Relaxed structures: Cu

Films of Cu with (110) faces were cut to different thicknesses. Each has the bulk's composition, and bare surfaces. The in-plane lattice was held at the bulk's, and all atoms relaxed.

The (110) surface of Cu (Fm-3m), 3.8 Å film, relaxed in PBEsol (GPAW):
3
Lattice="2.5292 0 0 0 3.5769 0 0 0 15.5217" pbc="T T F"
Cu 1.265 1.788 6.561
Cu 0 0 7.761
Cu 1.265 1.788 8.96

The (110) surface of Cu (Fm-3m), 5.0 Å film, relaxed in PBEsol (GPAW):
4
Lattice="2.5292 0 0 0 3.5769 0 0 0 16.7826" pbc="T T F"
Cu 1.265 1.788 6.581
Cu 0 0 7.7
Cu 1.265 1.788 9.082
Cu 0 0 10.201
